Relaxed structures: Sr3As2O8

In Sr3As2O8, one As atom in 4 was replaced by Ge or Sn. All runs used one cell of 26 atoms, in which the atoms and the lattice relaxed.

Sr3As2O8 (R-3m), relaxed in r2SCAN:
{"group": "R-3m", "cell": {"a": 5.589, "c": 20.065}, "sites": [["As", "6c", 0, 0, 0.4062], ["O", "6c", 0, 0, 0.3226], ["O", "18h", 0.0036, 0.5018, 0.2323], ["Sr", "3a", 0, 0, 0], ["Sr", "6c", 0, 0, 0.2033]]}

Sr3As2O8 (R-3m), relaxed in PBE:
{"group": "R-3m", "cell": {"a": 5.671, "c": 20.219}, "sites": [["As", "6c", 0, 0, 0.406], ["O", "6c", 0, 0, 0.3221], ["O", "18h", 0.0034, 0.5017, 0.2326], ["Sr", "3a", 0, 0, 0], ["Sr", "6c", 0, 0, 0.2037]]}

Ge substituting for As in Sr3As2O8 (R-3m), 1 in 4, spin-polarized, relaxed in r2SCAN:
26
Lattice="2.7926 4.8369 0 -2.7926 4.8369 0 0 3.2246 13.441" pbc="T T T"
O 0 6.449 0.216
As 0 3.225 1.467
O 0 1.63 2.034
O -1.381 4.022 2.034
O 1.381 4.022 2.034
Sr 0 6.449 2.613
Sr 0 9.674 4.076
O 0 4.82 4.679
O -1.411 7.264 4.679
O 1.411 7.264 4.679
As 0 3.225 5.245
O 0 9.674 6.432
Sr 0 6.449 6.704
O 0 3.225 6.928
Ge 0 9.674 8.16
O -1.374 5.656 8.798
O 1.374 5.656 8.798
O 0 8.036 8.798
Sr 0 3.225 9.356
Sr 0 6.449 10.823
O -1.383 8.875 11.417
O 1.383 8.875 11.417
O 0 11.271 11.417
As 0 9.674 11.977
O 0 6.449 13.232
Sr 0 3.225 13.439

Ge substituting for As in Sr3As2O8 (R-3m), 1 in 4, spin-polarized, relaxed in PBE:
26
Lattice="2.841 4.9208 0 -2.841 4.9208 0 0 3.2805 13.5053" pbc="T T T"
O 0 6.561 0.229
As 0 3.281 1.466
O 0 1.66 2.035
O -1.404 4.091 2.035
O 1.404 4.091 2.035
Sr 0 6.561 2.621
Sr 0 9.842 4.103
O 0 4.902 4.709
O -1.437 7.391 4.709
O 1.437 7.391 4.709
As 0 3.281 5.273
O 0 9.842 6.466
Sr 0 6.561 6.76
O 0 3.281 6.973
Ge 0 9.842 8.225
O -1.396 5.755 8.83
O 1.396 5.755 8.83
O 0 8.173 8.83
Sr 0 3.281 9.389
Sr 0 6.561 10.855
O -1.405 9.03 11.476
O 1.405 9.03 11.476
O 0 11.464 11.476
As 0 9.842 12.036
O 0 6.561 13.277
Sr 0 3.281 13.498

Sn substituting for As in Sr3As2O8 (R-3m), 1 in 4, spin-polarized, relaxed in r2SCAN:
26
Lattice="2.8131 4.8724 0 -2.8131 4.8724 0 0 3.2483 13.6004" pbc="T T T"
Sr 0 9.745 0.01
O 0 6.497 0.234
As 0 3.248 1.486
O 0 1.65 2.044
O -1.385 4.048 2.044
O 1.385 4.048 2.044
Sr 0 6.497 2.644
Sr 0 9.745 4.029
O 0 4.842 4.719
O -1.433 7.324 4.719
O 1.433 7.324 4.719
As 0 3.248 5.297
O 0 9.745 6.307
Sr 0 6.497 6.681
O 0 3.248 6.997
Sn 0 9.745 8.191
O -1.275 5.761 8.979
O 1.275 5.761 8.979
O 0 7.969 8.979
Sr 0 3.248 9.528
Sr 0 6.497 11.036
O -1.385 8.945 11.59
O 1.385 8.945 11.59
O 0 11.344 11.59
As 0 9.745 12.155
O 0 6.497 13.415

Sn substituting for As in Sr3As2O8 (R-3m), 1 in 4, spin-polarized, relaxed in PBE:
26
Lattice="2.8632 4.9591 0 -2.8632 4.9591 0 0 3.3061 13.647" pbc="T T T"
Sr 0 9.918 0.006
O 0 6.612 0.247
As 0 3.306 1.484
O 0 1.681 2.044
O -1.407 4.119 2.044
O 1.407 4.119 2.044
Sr 0 6.612 2.65
Sr 0 9.918 4.05
O 0 4.927 4.749
O -1.46 7.455 4.749
O 1.46 7.455 4.749
As 0 3.306 5.325
O 0 9.918 6.332
Sr 0 6.612 6.732
O 0 3.306 7.044
Sn 0 9.918 8.241
O -1.291 5.867 8.989
O 1.291 5.867 8.989
O 0 8.103 8.989
Sr 0 3.306 9.551
Sr 0 6.612 11.054
O -1.407 9.106 11.629
O 1.407 9.106 11.629
O 0 11.543 11.629
As 0 9.918 12.196
O 0 6.612 13.441
